Relaxed structures: CrTaS4

In CrTaS4, one Cr atom in 4 was replaced by Mn or Sn. All runs used one cell of 24 atoms, in which the atoms and the lattice relaxed.

CrTaS4 (P-6m2), relaxed in rev-vdW-DF2 (VASP):
{"group": "P-6m2", "cell": {"a": 3.192, "c": 12.046}, "sites": [["Cr", "1c", "1/3", "2/3", 0], ["S", "2g", 0, 0, 0.1184], ["S", "2h", "1/3", "2/3", 0.3662], ["Ta", "1b", 0, 0, 0.5]]}

Mn substituting for Cr in CrTaS4 (P-6m2), 1 in 4, spin-polarized, relaxed in rev-vdW-DF2 (VASP):
{"group": "P-6m2", "cell": {"a": 6.403, "c": 11.992}, "sites": [["Cr", "3j", 0.0013, 0.5007, 0], ["Mn", "1a", 0, 0, 0], ["S", "2g", 0, 0, 0.3659], ["S", "2h", "1/3", "2/3", 0.1192], ["S", "6n", 0.3317, 0.1658, 0.1171], ["S", "6n", 0.5, 0, 0.3658], ["Ta", "1d", "1/3", "2/3", 0.5], ["Ta", "3k", 0.3334, 0.1667, 0.5]]}

Sn substituting for Cr in CrTaS4 (P-6m2), 1 in 4, spin-polarized, relaxed in rev-vdW-DF2 (VASP):
{"group": "P-6m2", "cell": {"a": 6.594, "c": 12.013}, "sites": [["Cr", "3j", 0.5117, 0.0234, 0], ["S", "2g", 0, 0, 0.3693], ["S", "2h", "1/3", "2/3", 0.1101], ["S", "6n", 0.0008, 0.5004, 0.3687], ["S", "6n", 0.3587, 0.1794, 0.1271], ["Sn", "1a", 0, 0, 0], ["Ta", "1d", "1/3", "2/3", 0.5], ["Ta", "3k", 0.3353, 0.1676, 0.5]]}
